Trigonal La2LuNi9 from first principles

La2LuNi9 was derived from La2YNi9 (R-3m) by replacing Y by Lu.

We optimised the atoms and lattice with plane-wave r2SCAN in VASP, keeping the symmetry. We then ran SOGGA (VASP) on the result. For comparison we relaxed it with PBEsol (VASP) and the machine-learned potential SevenNet-0.

Computing times, on virtual CPUs of a shared Intel Xeon server
Method | k-points | One run
r2SCAN (VASP) | 7×7×7 | 4.1 min on 16 CPUs
PBEsol (VASP) | 7×7×7 | 1.9 min on 16 CPUs
SOGGA (VASP) | 7×7×7 | 8 min on 2 CPUs
SevenNet-0 | n/a | under 1 s on 1 CPU
One run is the wall time to compute the 12-atom cell from scratch, at fixed geometry with those k-points, plus any analysis of its bands, orbitals and charges, which differs between methods.

The properties listed below are for a state with no moment on Ni. SOGGA is a GGA for solids, which keeps the gradient expansion to second order. The density of states is a broadened average over interpolated bands, and can be 20% or more from the value at the Fermi level itself. The k-mesh alone can make changes of about 3% in the density of states, so its trend here is hardly resolved.

The crystal is trigonal, R-3m (No. 166, hexagonal axes), with a = 4.915 Å, c = 25.012 Å. Its sites are Ni 3b (0, 0, 1/2), 6c (0, 0, 0.3326), 18h (0.0014, 0.5007, 0.0781); Lu 3a (0, 0, 0); La 6c (0, 0, 0.1368).

Property | Method and value
Formation energy (eV/atom) | r2SCAN gives −0.301, PBEsol gives −0.347, SevenNet-0 gives −0.354
Volume per atom (Å³) | r2SCAN gives 14.53, PBEsol gives 14.21, SevenNet-0 gives 14.78
Bulk modulus (GPa) | SevenNet-0 gives 120
Density of states within 0.4 eV of E_F (states/eV per atom) | r2SCAN gives 0.93, PBEsol gives 0.97, SOGGA gives 1.01

It has no band gap in r2SCAN, and the states at the Fermi level are mainly Ni d.

At 0 K, SevenNet-0 finds no imaginary vibration in a supercell of 48 atoms.